Relaxed structures: BaIr2In9

In BaIr2In9, every Ba atom was replaced by Ca, Sr or La. Each began in the structure of BaIr2In9, and the atoms and the lattice relaxed within its symmetry.

BaIr2In9 (P6/mmm), relaxed in r2SCAN (VASP):
{"group": "P6/mmm", "cell": {"a": 8.927, "c": 4.327}, "sites": [["Ba", "1a", 0, 0, 0], ["In", "3f", 0, 0.5, 0], ["In", "6m", 0.2072, 0.4144, 0.5], ["Ir", "2c", "1/3", "2/3", 0]]}

BaIr2In9 (P6/mmm), relaxed in PBEsol (VASP):
{"group": "P6/mmm", "cell": {"a": 8.883, "c": 4.26}, "sites": [["Ba", "1a", 0, 0, 0], ["In", "3f", 0, 0.5, 0], ["In", "6m", 0.2065, 0.4129, 0.5], ["Ir", "2c", "1/3", "2/3", 0]]}

CaIr2In9 (P6/mmm), relaxed in PBEsol (VASP):
{"group": "P6/mmm", "cell": {"a": 8.912, "c": 4.114}, "sites": [["Ca", "1a", 0, 0, 0], ["In", "3f", 0, 0.5, 0], ["In", "6m", 0.2025, 0.4049, 0.5], ["Ir", "2c", "1/3", "2/3", 0]]}

SrIr2In9 (P6/mmm), relaxed in r2SCAN (VASP):
{"group": "P6/mmm", "cell": {"a": 8.934, "c": 4.252}, "sites": [["In", "3f", 0, 0.5, 0], ["In", "6m", 0.2053, 0.4106, 0.5], ["Ir", "2c", "1/3", "2/3", 0], ["Sr", "1a", 0, 0, 0]]}

SrIr2In9 (P6/mmm), relaxed in PBEsol (VASP):
{"group": "P6/mmm", "cell": {"a": 8.899, "c": 4.188}, "sites": [["In", "3f", 0, 0.5, 0], ["In", "6m", 0.2047, 0.4095, 0.5], ["Ir", "2c", "1/3", "2/3", 0], ["Sr", "1a", 0, 0, 0]]}

LaIr2In9 (P6/mmm), unstable to distortion according to a learned potential, relaxed in PBEsol (VASP):
{"group": "P6/mmm", "cell": {"a": 8.897, "c": 4.086}, "sites": [["In", "3f", 0, 0.5, 0], ["In", "6m", 0.2015, 0.403, 0.5], ["Ir", "2c", "1/3", "2/3", 0], ["La", "1a", 0, 0, 0]]}

CaIr2In9 (P6/mmm), held on the lattice of BaIr2In9, relaxed in r2SCAN (VASP):
{"group": "P6/mmm", "cell": {"a": 8.927, "c": 4.327}, "sites": [["Ca", "1a", 0, 0, 0], ["In", "3f", 0, 0.5, 0], ["In", "6m", 0.2051, 0.4102, 0.5], ["Ir", "2c", "1/3", "2/3", 0]]}

CaIr2In9 (P6/mmm), held on the lattice of BaIr2In9, relaxed in PBEsol (VASP):
{"group": "P6/mmm", "cell": {"a": 8.883, "c": 4.26}, "sites": [["Ca", "1a", 0, 0, 0], ["In", "3f", 0, 0.5, 0], ["In", "6m", 0.2046, 0.4093, 0.5], ["Ir", "2c", "1/3", "2/3", 0]]}
